Relaxed structures: ZrTa

In ZrTa, every Ta atom was replaced by V, Nb or W. Each began in the structure of ZrTa, and the atoms and the lattice relaxed within its symmetry.

ZrTa (Cmmm), relaxed in LDA (VASP):
{"group": "Cmmm", "cell": {"a": 3.327, "b": 4.688, "c": 4.859}, "sites": [["Ta", "2a", 0, 0, 0], ["Zr", "2c", 0, 0.5, 0.5]]}

ZrTa (Cmmm), relaxed in r2SCAN (our DFT code):
{"group": "Cmmm", "cell": {"a": 3.432, "b": 4.765, "c": 4.917}, "sites": [["Ta", "2a", 0, 0, 0], ["Zr", "2c", 0, 0.5, 0.5]]}

ZrTa (Cmmm), relaxed in RPBE (SIESTA):
{"group": "Cmmm", "cell": {"a": 3.443, "b": 4.835, "c": 4.951}, "sites": [["Ta", "2a", 0, 0, 0], ["Zr", "2c", 0, 0.5, 0.5]]}

ZrV (Cmmm), spin-polarized, unstable to distortion according to a learned potential, relaxed in PBEsol (our DFT code):
{"group": "Cmmm", "cell": {"a": 3.36, "b": 4.793, "c": 4.303}, "sites": [["V", "2a", 0, 0, 0], ["Zr", "2c", 0, 0.5, 0.5]]}

ZrV (Cmmm), spin-polarized, unstable to distortion according to a learned potential, relaxed in LDA (VASP) (doubtful):
{"group": "Cmmm", "cell": {"a": 3.317, "b": 4.864, "c": 4.145}, "sites": [["V", "2a", 0, 0, 0], ["Zr", "2c", 0, 0.5, 0.5]]}

ZrV (Cmmm), spin-polarized, unstable to distortion according to a learned potential, relaxed in r2SCAN (our DFT code) (doubtful):
{"group": "Cmmm", "cell": {"a": 3.473, "b": 4.848, "c": 4.49}, "sites": [["V", "2a", 0, 0, 0], ["Zr", "2c", 0, 0.5, 0.5]]}

ZrNb (Cmmm), relaxed in PBEsol (our DFT code):
{"group": "Cmmm", "cell": {"a": 3.363, "b": 4.777, "c": 4.83}, "sites": [["Nb", "2a", 0, 0, 0], ["Zr", "2c", 0, 0.5, 0.5]]}

ZrNb (Cmmm), relaxed in LDA (VASP):
{"group": "Cmmm", "cell": {"a": 3.342, "b": 4.75, "c": 4.794}, "sites": [["Nb", "2a", 0, 0, 0], ["Zr", "2c", 0, 0.5, 0.5]]}

ZrNb (Cmmm), relaxed in r2SCAN (our DFT code):
{"group": "Cmmm", "cell": {"a": 3.421, "b": 4.823, "c": 4.89}, "sites": [["Nb", "2a", 0, 0, 0], ["Zr", "2c", 0, 0.5, 0.5]]}

ZrW (Cmmm), relaxed in PBEsol (our DFT code):
{"group": "Cmmm", "cell": {"a": 3.265, "b": 4.706, "c": 4.673}, "sites": [["W", "2a", 0, 0, 0], ["Zr", "2c", 0, 0.5, 0.5]]}

ZrW (Cmmm), relaxed in LDA (VASP):
{"group": "Cmmm", "cell": {"a": 3.237, "b": 4.686, "c": 4.629}, "sites": [["W", "2a", 0, 0, 0], ["Zr", "2c", 0, 0.5, 0.5]]}

ZrW (Cmmm), relaxed in r2SCAN (our DFT code):
{"group": "Cmmm", "cell": {"a": 3.311, "b": 4.731, "c": 4.712}, "sites": [["W", "2a", 0, 0, 0], ["Zr", "2c", 0, 0.5, 0.5]]}

ZrW (Cmmm), relaxed in RPBE (SIESTA):
{"group": "Cmmm", "cell": {"a": 3.34, "b": 4.783, "c": 4.744}, "sites": [["W", "2a", 0, 0, 0], ["Zr", "2c", 0, 0.5, 0.5]]}

ZrW (Cmmm), held on the lattice of ZrTa, relaxed in PBEsol (our DFT code):
{"group": "Cmmm", "cell": {"a": 3.369, "b": 4.727, "c": 4.882}, "sites": [["W", "2a", 0, 0, 0], ["Zr", "2c", 0, 0.5, 0.5]]}

ZrW (Cmmm), held on the lattice of ZrTa, relaxed in LDA (VASP):
{"group": "Cmmm", "cell": {"a": 3.327, "b": 4.688, "c": 4.859}, "sites": [["W", "2a", 0, 0, 0], ["Zr", "2c", 0, 0.5, 0.5]]}

ZrW (Cmmm), held on the lattice of ZrTa, relaxed in r2SCAN (our DFT code):
{"group": "Cmmm", "cell": {"a": 3.431, "b": 4.765, "c": 4.917}, "sites": [["W", "2a", 0, 0, 0], ["Zr", "2c", 0, 0.5, 0.5]]}
